Relaxed structures: CuZnP2O7

In CuZnP2O7, a fraction x of the Zn atoms was replaced by Mg. Every composition used one cell of 22 atoms with 2 of these sites, and the atoms and the lattice relaxed.

CuZnP2O7 (C2/c), spin-polarized, relaxed in HSE06 (VASP):
{"group": "C2/c", "cell": {"a": 9.543, "b": 8.224, "c": 6.749, "beta": 114.52}, "sites": [["Cu", "4e", 0, 0.4387, 0.75], ["O", "4d", 0.25, 0.25, 0.5], ["O", "8f", 0.1097, 0.1014, 0.1468], ["O", "8f", 0.1165, 0.4065, 0.16], ["O", "8f", 0.1421, 0.2528, 0.7721], ["P", "8f", 0.2039, 0.251, 0.2481], ["Zn", "4e", 0, 0.061, 0.75]]}

Cu2MgZnP4O14 (C2), spin-polarized, relaxed in PBEsol (VASP):
{"group": "C2", "cell": {"a": 9.564, "b": 8.198, "c": 6.679, "beta": 114.85}, "sites": [["Cu", "2a", 0, 0.9875, 0], ["Cu", "2b", 0, 0.1091, 0.5], ["Mg", "2b", 0, 0.4834, 0.5], ["O", "4c", 0.1047, 0.4505, 0.8769], ["O", "4c", 0.1112, 0.6482, 0.4064], ["O", "4c", 0.1116, 0.9577, 0.3958], ["O", "4c", 0.1175, 0.1409, 0.9112], ["O", "4c", 0.1413, 0.8001, 0.0261], ["O", "4c", 0.1419, 0.2964, 0.5241], ["O", "4c", 0.2463, 0.3213, 0.2461], ["P", "4c", 0.2026, 0.3014, 0.9922], ["P", "4c", 0.2035, 0.8024, 0.4958], ["Zn", "2a", 0, 0.6073, 0]]}

Cu2MgZnP4O14 (C2), spin-polarized, relaxed in r2SCAN (VASP):
{"group": "C2", "cell": {"a": 9.552, "b": 8.184, "c": 6.662, "beta": 114.88}, "sites": [["Cu", "2a", 0, 0.988, 0], ["Cu", "2b", 0, 0.1085, 0.5], ["Mg", "2b", 0, 0.483, 0.5], ["O", "4c", 0.1051, 0.45, 0.8766], ["O", "4c", 0.112, 0.9553, 0.3975], ["O", "4c", 0.1129, 0.6483, 0.4104], ["O", "4c", 0.1175, 0.1427, 0.9115], ["O", "4c", 0.142, 0.8005, 0.0246], ["O", "4c", 0.142, 0.2961, 0.5221], ["O", "4c", 0.2449, 0.3218, 0.2447], ["P", "4c", 0.2026, 0.3019, 0.9919], ["P", "4c", 0.2045, 0.802, 0.498], ["Zn", "2a", 0, 0.6079, 0]]}

CuMgP2O7 (C2/c), spin-polarized, relaxed in PBEsol (VASP):
{"group": "C2/c", "cell": {"a": 9.598, "b": 8.206, "c": 6.636, "beta": 115.12}, "sites": [["Cu", "4e", 0, 0.4396, 0.75], ["Mg", "4e", 0, 0.0637, 0.75], ["O", "4d", 0.25, 0.25, 0.5], ["O", "8f", 0.1065, 0.0994, 0.1374], ["O", "8f", 0.1145, 0.409, 0.1508], ["O", "8f", 0.1422, 0.2517, 0.7759], ["P", "8f", 0.2027, 0.2504, 0.2411]]}

CuMgP2O7 (C2/c), spin-polarized, relaxed in r2SCAN (VASP):
{"group": "C2/c", "cell": {"a": 9.57, "b": 8.187, "c": 6.627, "beta": 115.03}, "sites": [["Cu", "4e", 0, 0.4402, 0.75], ["Mg", "4e", 0, 0.064, 0.75], ["O", "4d", 0.25, 0.25, 0.5], ["O", "8f", 0.1076, 0.0996, 0.1396], ["O", "8f", 0.1149, 0.407, 0.1524], ["O", "8f", 0.1423, 0.2519, 0.7742], ["P", "8f", 0.2032, 0.2499, 0.2426]]}
